Relaxed structures from a DFT study of Li on In's site in InAs (F-43m)

They can include metastable forms, forms that only their symmetry keeps from distorting, and reference structures, such as a clean host or a free molecule. Many lattices were held, and may come from another functional.

A supercell with the defect (32 As, 31 In and 1 Li atoms, charge -2), relaxed in r2SCAN:
64
Lattice="0 12.2627 0 -12.2627 0 0 0 0 12.2627" pbc="T T T"
In -6.132 6.128 0
In 0 6.128 0
In -6.132 12.259 0
Li 0 12.259 0
In -9.242 3.017 0.062
In -3.021 9.238 0.063
As -10.814 1.447 1.45
As -4.578 1.526 1.529
As -7.665 4.594 1.529
As -1.53 4.574 1.529
As -10.734 7.682 1.529
As -4.599 7.662 1.529
As -7.686 10.731 1.529
As -1.451 10.81 1.45
In -9.242 0.06 3.021
In -12.201 3.018 3.022
In -0.063 9.238 3.021
In -3.022 12.197 3.021
In -6.125 3.052 3.054
In -9.208 6.135 3.055
In -3.054 6.123 3.054
In -6.138 9.206 3.054
As -7.665 1.527 4.598
As -1.53 1.526 4.577
As -10.733 4.595 4.598
As -4.596 4.593 4.595
As -7.667 7.664 4.596
As -1.53 7.662 4.598
As -10.734 10.73 4.577
As -4.598 10.73 4.598
In -9.209 3.052 6.138
In -3.055 3.051 6.125
In -6.132 6.127 6.131
In 0 6.128 6.131
In -9.208 9.205 6.125
In -3.055 9.206 6.138
In -6.132 12.26 6.131
In -0.001 12.259 6.131
As -10.734 1.526 7.685
As -4.598 1.526 7.665
As -7.668 4.593 7.667
As -1.53 4.595 7.665
As -10.734 7.662 7.665
As -4.597 7.664 7.666
As -7.665 10.73 7.665
As -1.53 10.731 7.686
In -3.021 0.06 9.242
In -0.062 3.019 9.241
In -6.139 3.052 9.208
In -9.209 6.123 9.209
In -3.056 6.135 9.207
In -12.2 9.238 9.242
In -6.125 9.205 9.208
In -9.241 12.197 9.24
As -7.686 1.526 10.733
As -10.733 4.574 10.734
As -4.598 4.595 10.733
As -7.665 7.662 10.733
As -1.53 7.682 10.733
As -4.577 10.73 10.734
As -1.45 1.448 10.813
As -10.813 10.81 10.812
In -3.022 3.018 12.201
In -9.242 9.238 12.2

A supercell with the defect (108 As, 107 In and 1 Li atoms, charge -2), relaxed in r2SCAN:
216
Lattice="0 18.3941 0 -18.3941 0 0 0 0 18.3941" pbc="T T T"
In -12.294 0 0
In -6.1 0 0
Li 0 0 0
In -9.197 3.06 0
In -12.266 6.128 0.002
In 0 6.1 0
In -15.334 9.197 0
In -9.197 9.197 0
In -3.059 9.197 0
In -6.128 12.266 0.002
In 0 12.294 0
In -9.197 15.335 0
In -15.377 3.017 0.067
In -3.017 15.378 0.067
As -16.947 1.448 1.448
As -1.448 16.946 1.448
As -10.737 1.529 1.53
As -4.567 1.529 1.529
As -13.797 4.597 1.526
As -7.66 4.593 1.534
As -1.529 4.566 1.529
As -16.865 7.657 1.53
As -10.73 7.664 1.533
As -4.593 7.66 1.534
As -13.801 10.734 1.534
As -7.665 10.729 1.533
As -1.53 10.737 1.53
As -16.865 13.827 1.529
As -10.734 13.801 1.534
As -4.597 13.797 1.526
As -13.828 16.865 1.529
As -7.657 16.864 1.53
In -15.377 0.067 3.017
In -18.327 3.017 3.017
In -6.109 3.047 3.047
In -3.047 6.11 3.047
In -15.347 12.285 3.047
In -12.285 15.347 3.047
In -0.067 15.378 3.017
In -3.017 18.328 3.017
In -9.197 0 3.059
In -12.272 3.065 3.065
In -15.329 6.122 3.065
In -9.195 6.127 3.063
In -12.267 9.199 3.063
In -6.127 9.195 3.063
In 0 9.197 3.059
In -9.199 12.268 3.063
In -3.065 12.273 3.065
In -6.122 15.329 3.065
As -13.797 1.526 4.597
As -7.66 1.534 4.593
As -1.529 1.529 4.567
As -16.868 4.597 4.597
As -10.73 4.597 4.598
As -4.592 4.592 4.593
As -13.797 7.664 4.598
As -7.662 7.662 4.598
As -1.534 7.66 4.593
As -16.861 10.734 4.593
As -10.732 10.732 4.598
As -4.598 10.729 4.598
As -13.802 13.802 4.593
As -7.665 13.797 4.598
As -1.526 13.797 4.597
As -16.865 16.865 4.567
As -10.734 16.86 4.593
As -4.597 16.868 4.597
In -12.266 0.002 6.128
In 0 0 6.1
In -3.047 3.047 6.109
In -15.329 3.065 6.122
In -9.195 3.063 6.127
In -18.392 6.128 6.128
In -12.265 6.13 6.129
In -6.123 6.124 6.123
In -15.331 9.199 6.127
In -9.197 9.197 6.128
In -3.063 9.195 6.127
In -12.271 12.271 6.123
In -6.129 12.265 6.129
In -0.002 12.266 6.128
In -15.347 15.347 6.109
In -9.199 15.332 6.127
In -3.065 15.329 6.122
In -6.128 18.392 6.128
As -16.865 1.529 7.657
As -10.73 1.533 7.665
As -4.593 1.534 7.66
As -13.797 4.597 7.665
As -7.662 4.597 7.662
As -1.534 4.593 7.66
As -16.861 7.664 7.665
As -10.73 7.664 7.664
As -4.598 7.662 7.662
As -13.797 10.732 7.662
As -7.664 10.73 7.664
As -1.533 10.729 7.665
As -16.861 13.801 7.66
As -10.732 13.796 7.662
As -4.598 13.797 7.665
As -13.801 16.86 7.66
As -7.665 16.861 7.665
As -1.53 16.864 7.657
In -15.334 0 9.197
In -9.197 0 9.197
In -3.059 0 9.197
In -12.267 3.063 9.199
In -6.127 3.063 9.195
In 0 3.06 9.197
In -15.331 6.127 9.199
In -9.197 6.128 9.197
In -3.063 6.127 9.195
In -12.266 9.197 9.197
In -6.128 9.197 9.197
In 0 9.197 9.197
In -15.331 12.268 9.195
In -9.197 12.266 9.197
In -3.063 12.268 9.199
In -12.267 15.332 9.195
In -6.127 15.332 9.199
In 0 15.335 9.197
As -13.801 1.534 10.734
As -7.665 1.533 10.73
As -1.53 1.529 10.738
As -16.861 4.593 10.734
As -10.732 4.597 10.732
As -4.598 4.597 10.73
As -13.797 7.662 10.732
As -7.664 7.664 10.73
As -1.533 7.664 10.73
As -16.861 10.729 10.73
As -10.73 10.73 10.73
As -4.598 10.732 10.732
As -13.797 13.797 10.73
As -7.662 13.796 10.732
As -1.534 13.801 10.734
As -16.865 16.864 10.738
As -10.73 16.861 10.73
As -4.593 16.86 10.734
In -6.128 0.002 12.266
In 0 0 12.294
In -15.347 3.047 12.285
In -9.199 3.063 12.267
In -3.065 3.065 12.272
In -12.271 6.124 12.27
In -6.129 6.13 12.265
In -0.002 6.128 12.266
In -15.331 9.195 12.267
In -9.197 9.197 12.266
In -3.063 9.199 12.267
In -18.392 12.266 12.266
In -12.265 12.265 12.265
In -6.123 12.271 12.27
In -15.329 15.329 12.272
In -9.195 15.332 12.267
In -3.047 15.347 12.285
In -12.266 18.392 12.266
As -16.865 1.529 13.828
As -10.734 1.534 13.801
As -4.597 1.526 13.797
As -13.802 4.592 13.802
As -7.665 4.597 13.797
As -1.526 4.597 13.797
As -16.861 7.66 13.801
As -10.732 7.662 13.797
As -4.598 7.664 13.797
As -13.797 10.729 13.797
As -7.662 10.732 13.797
As -1.534 10.734 13.801
As -16.868 13.797 13.797
As -10.73 13.797 13.797
As -4.592 13.802 13.802
As -13.797 16.868 13.797
As -7.66 16.86 13.801
As -1.529 16.865 13.828
In -9.197 0 15.334
In -12.285 3.047 15.347
In -6.122 3.065 15.329
In -15.347 6.11 15.347
In -9.199 6.127 15.331
In -3.065 6.122 15.329
In -12.267 9.195 15.331
In -6.127 9.199 15.331
In 0 9.197 15.334
In -15.329 12.273 15.329
In -9.195 12.268 15.331
In -3.047 12.285 15.347
In -12.272 15.329 15.329
In -6.109 15.347 15.347
In -3.017 0.067 15.377
In -0.067 3.017 15.377
In -18.327 15.378 15.377
In -15.377 18.328 15.377
As -1.448 1.448 16.947
As -13.828 1.529 16.865
As -7.657 1.529 16.865
As -16.865 4.566 16.865
As -10.734 4.593 16.861
As -4.597 4.597 16.868
As -13.801 7.66 16.861
As -7.665 7.664 16.861
As -1.53 7.657 16.865
As -16.865 10.737 16.865
As -10.73 10.729 16.861
As -4.593 10.734 16.861
As -13.797 13.797 16.868
As -7.66 13.801 16.861
As -1.529 13.827 16.865
As -16.947 16.946 16.947
As -10.737 16.864 16.865
As -4.567 16.865 16.865
In -3.017 3.017 18.327
In -15.377 15.378 18.327
In -6.128 6.128 18.392
In -12.266 12.266 18.392

A supercell with the defect (32 As, 31 In and 1 Li atoms, charge -2), relaxed in HSE06 with r2SCAN's correction to the forces for the k-mesh:
64
Lattice="0 12.2189 0 -12.2189 0 0 0 0 12.2189" pbc="T T T"
In -6.111 6.108 0.001
In 0 6.108 0
In -6.11 12.217 0.001
Li -0.002 12.216 0.001
In -9.209 3.01 0.062
In -3.013 9.205 0.062
As -10.771 1.449 1.448
As -1.449 10.77 1.45
As -4.561 1.524 1.523
As -7.637 4.582 1.523
As -1.523 4.563 1.523
As -4.582 7.637 1.524
As -10.694 7.658 1.522
As -7.657 10.696 1.524
In -9.208 0.061 3.012
In -12.159 3.012 3.013
In -6.103 3.042 3.044
In -9.176 6.115 3.044
In -3.044 6.103 3.044
In -6.117 9.175 3.044
In -0.062 9.205 3.013
In -3.013 12.157 3.013
As -7.636 1.525 4.581
As -1.523 1.524 4.561
As -10.694 4.583 4.581
As -4.578 4.579 4.578
As -7.639 7.64 4.579
As -1.524 7.637 4.582
As -10.694 10.696 4.56
As -4.582 10.695 4.582
In -6.11 -0.001 6.11
In -9.176 3.043 6.116
In -3.044 3.042 6.104
In -6.11 6.108 6.11
In -0.001 6.108 6.11
In -9.176 9.175 6.104
In -3.045 9.175 6.117
In -0.001 12.217 6.11
As -4.581 1.524 7.637
As -7.64 4.58 7.64
As -1.524 4.582 7.636
As -10.695 7.638 7.636
As -4.579 7.64 7.639
As -7.636 10.695 7.636
As -10.695 1.524 7.656
As -1.523 10.696 7.656
In -3.011 0.061 9.208
In -6.117 3.043 9.177
In -0.061 3.012 9.207
In -9.176 6.104 9.177
In -3.044 6.115 9.176
In -12.158 9.207 9.207
In -6.104 9.175 9.176
In -9.207 12.158 9.207
As -7.656 1.524 10.695
As -10.694 4.563 10.694
As -4.581 4.582 10.694
As -7.636 7.638 10.695
As -1.522 7.658 10.694
As -4.56 10.696 10.694
As -1.447 1.451 10.77
As -10.769 10.772 10.768
In -3.012 3.012 12.158
In -9.208 9.208 12.158

A supercell with the defect (32 As, 31 In and 1 Li atoms, charge -2), relaxed in PBEsol with r2SCAN's correction to the forces for the k-mesh:
64
Lattice="0 12.2452 0 -12.2452 0 0 0 0 12.2452" pbc="T T T"
In -6.123 -0.001 0.001
Li -0.001 -0.001 0.001
In -6.123 6.122 0.001
In -0.001 6.122 0.001
In -9.23 3.015 0.065
In -3.016 9.229 0.065
As -10.808 1.437 1.436
As -1.436 10.809 1.436
As -4.567 1.527 1.526
As -7.655 4.591 1.526
As -1.526 4.568 1.526
As -10.719 7.678 1.526
As -4.59 7.656 1.526
As -7.677 10.72 1.526
In -9.23 0.064 3.016
In -12.181 3.015 3.016
In -6.116 3.049 3.05
In -9.197 6.129 3.05
In -3.05 6.115 3.05
In -6.13 9.196 3.05
In -0.065 9.229 3.016
In -3.016 12.18 3.016
As -7.655 1.527 4.59
As -1.526 1.527 4.567
As -10.718 4.591 4.59
As -4.588 4.589 4.588
As -7.656 7.657 4.588
As -1.526 7.656 4.59
As -10.719 10.72 4.567
As -4.59 10.719 4.59
In -6.123 -0.001 6.123
In -0.001 -0.001 6.123
In -9.197 3.049 6.13
In -3.05 3.049 6.116
In -6.123 6.122 6.123
In -0.001 6.122 6.123
In -9.197 9.196 6.116
In -3.05 9.196 6.13
As -10.719 1.527 7.677
As -4.59 1.527 7.655
As -7.656 4.589 7.656
As -1.526 4.591 7.655
As -10.718 7.656 7.655
As -4.588 7.657 7.656
As -7.655 10.719 7.655
As -1.526 10.72 7.677
In -3.016 0.064 9.23
In -6.13 3.049 9.197
In -0.065 3.015 9.23
In -9.197 6.115 9.197
In -3.05 6.129 9.197
In -12.181 9.229 9.23
In -6.116 9.196 9.197
In -9.23 12.18 9.23
As -7.677 1.527 10.719
As -10.719 4.568 10.719
As -4.59 4.591 10.718
As -7.655 7.656 10.718
As -1.526 7.678 10.719
As -4.567 10.72 10.719
As -1.436 1.437 10.808
As -10.808 10.809 10.808
In -3.016 3.015 12.181
In -9.23 9.229 12.181
